Relaxed structures: PbS

In PbS, a fraction x of the Pb atoms was replaced by Sn. Every composition used one cell of 8 atoms with 4 of these sites, and the atoms and the lattice relaxed.

SnPbS2 (P4/mmm), relaxed in PBEsol (VASP):
{"group": "P4/mmm", "cell": {"a": 4.122, "c": 5.827}, "sites": [["Pb", "1d", 0.5, 0.5, 0.5], ["S", "1b", 0, 0, 0.5], ["S", "1c", 0.5, 0.5, 0], ["Sn", "1a", 0, 0, 0]]}

Sn3PbS4 (Pm-3m), unstable to distortion according to a learned potential, relaxed in PBEsol (VASP):
{"group": "Pm-3m", "cell": {"a": 5.783}, "sites": [["Pb", "1b", 0.5, 0.5, 0.5], ["S", "1a", 0, 0, 0], ["S", "3c", 0, 0.5, 0.5], ["Sn", "3d", 0, 0, 0.5]]}
